Crystal record: MnOs2Al3 (Cmmm)

This crystal was modelled from MnFe2Ga3 (Cmmm) by replacing Ga by Al, then replacing Fe by Os.

How was it computed?
The geometry is from r2SCAN (our DFT code, 500 eV cutoff) under symmetry constraints. Values from the hybrid HSE06 (our DFT code) follow a separate relaxation.

Computing times, on virtual CPUs of a shared AMD EPYC server
Method | k-points | One run
r2SCAN (our DFT code) | 8×8×4 | 1.9 min on 1 CPU
r2SCAN (VASP) | 8×8×4 | not given
MS1 (VASP) | 8×8×4 | not given
r2SCAN (our DFT code, second run) | 8×8×4 | 69 s on 1 CPU
HISS (our DFT code) | 8×8×4 | 50 s on 12 CPUs
HSE06 (our DFT code) | 8×8×4 | 49 s on 12 CPUs
PBEsol+DMFT (w2dynamics) | 12×8×8 | not given
One run is the wall time to compute the 12-atom cell from scratch, at fixed geometry with those k-points, plus any analysis of its bands, orbitals and charges, which differs between methods. DMFT's k-points and times are for primitive cells, which can have fewer atoms, and one run covers its bands and all the iterations of its loop.

The cell's proportions changed by 28% as it relaxed. r2SCAN tends to overstate a metal's moments. The formation energy's elemental references include antiferromagnetic fcc Mn. HSE06 tends to make a metal's bands too wide and its moments too large, so a GGA is often nearer to measurement. The density of states is a broadened average over interpolated bands, and can be 20% or more from the value at the Fermi level itself. Bulk MnOs2Al3 was computed with one antiparallel order, which can lower its symmetry. At its relaxed geometry under PBEsol, the parallel order ends within 15 meV per magnetic atom, so the true order is left open. That test may not hold for r2SCAN, which finds much larger moments.

Where are the atoms?
data_MnOs2Al3
_symmetry_space_group_name_H-M 'Cmmm'
_symmetry_Int_Tables_number 65
_cell_length_a 4.169
_cell_length_b 12.726
_cell_length_c 3.082
_cell_angle_alpha 90
_cell_angle_beta 90
_cell_angle_gamma 90
loop_
_atom_site_label
_atom_site_fract_x
_atom_site_fract_y
_atom_site_fract_z
Mn1 0 0 0
Os1 0 0.3413 0
Al1 0 0.5 0.5
Al2 0 0.176 0.5

What does the calculation predict?
Formation energy (eV/atom): r2SCAN gives −0.482, HSE06 gives −0.475
Volume per atom (Å³): r2SCAN gives 13.63, HSE06 gives 13.74
Density of states within 0.4 eV of E_F (states/eV per atom): r2SCAN gives 0.28, HSE06 gives 0.21

It has no band gap in r2SCAN, and the states at the Fermi level are mainly Os d and Mn d. It has none in HISS or HSE06 either. All-electron LDA in the program FLEUR disagrees on the density of states within 0.4 eV of E_F, giving 0.63 states/eV per atom. AM05 in the program VASP disagrees on the density of states within 0.4 eV of E_F, giving 0.55 states/eV per atom. The machine-learned potential SevenNet-l3i5 has no result, as it relaxes the parent to another structure. Dynamical mean-field theory (PBEsol+DMFT in w2dynamics; U = 6 eV and J = 0.76 eV on Mn d) describes the paramagnet at 600 K. Such results depend on U and J. The paramagnet is a metal whose carriers scatter strongly off the large moments of Mn, so no mass enhancement is given. It has unscreened d moments of up to 3.0 μB.

What is known of its stability?
At 0 K, r2SCAN finds no imaginary vibration at the zone centre.